Computed properties of FePb2 (I4/mcm)

This crystal was built from FeSn2 (I4/mcm) by replacing Sn by Pb.

We optimised the atoms and lattice with plane-wave r2SCAN in VASP, keeping the symmetry. For comparison we relaxed it with PBEsol (VASP) and the machine-learned potential SevenNet-l3i5.

Computing times, on virtual CPUs of a shared Intel Xeon server
Method | k-points | One run
r2SCAN (VASP) | 9×9×9 | not given
PBEsol (VASP) | 9×9×9 | not given
mBEEF (VASP) | 9×9×9 | not given
SevenNet-l3i5 | n/a | under 1 s on 1 CPU
PBEsol+DMFT (w2dynamics) | 8×8×8 | 6.8 min on 8 CPUs
One run is the wall time to compute the 6-atom cell from scratch, at fixed geometry with those k-points, plus any analysis of its bands, orbitals and charges, which differs between methods. DMFT's k-points and times are for primitive cells, which can have fewer atoms, and one run covers its bands and all the iterations of its loop.

r2SCAN tends to overstate a metal's moments. The density of states is a broadened average over interpolated bands, and can be 20% or more from the value at the Fermi level itself. Bulk FePb2 was computed with parallel spins. At its relaxed geometry under PBEsol, the lower of two antiparallel starts ends within 15 meV per magnetic atom, so the true order is left open. That test may not hold for r2SCAN, which finds much larger moments.

data_FePb2
_symmetry_space_group_name_H-M 'I4/mcm'
_symmetry_Int_Tables_number 140
_cell_length_a 7.071
_cell_length_b 7.071
_cell_length_c 5.505
_cell_angle_alpha 90
_cell_angle_beta 90
_cell_angle_gamma 90
loop_
_atom_site_label
_atom_site_fract_x
_atom_site_fract_y
_atom_site_fract_z
Fe1 0 0 0.25
Pb1 0.3369 0.1631 0

Property | r2SCAN | PBEsol | SevenNet-l3i5
Formation energy (eV/atom) | 0.267 | 0.283 | 0.328
Spin moment per atom (μB) | 0.94 | 0.79 | n/a
Volume per atom (Å³) | 22.93 | 21.33 | 22.32
Bulk modulus (GPa) | n/a | n/a | 77
Density of states within 0.4 eV of E_F (states/eV per atom) | 0.58 | 0.78 | n/a

It has no band gap in r2SCAN, and the states at the Fermi level are mainly Fe d and Pb p. Dynamical mean-field theory (PBEsol+DMFT in w2dynamics; U = 6.6 eV and J = 0.82 eV on Fe d) describes the paramagnet at 600 K. Such results depend on U and J. The paramagnet is a metal whose carriers scatter strongly off the large moments of Fe, so no mass enhancement is given. It has unscreened d moments of up to 2.4 μB.

At 0 K, SevenNet-l3i5 finds it unstable, with imaginary vibration at the zone centre (down to 31i cm⁻¹). In r2SCAN it is unstable against its elements.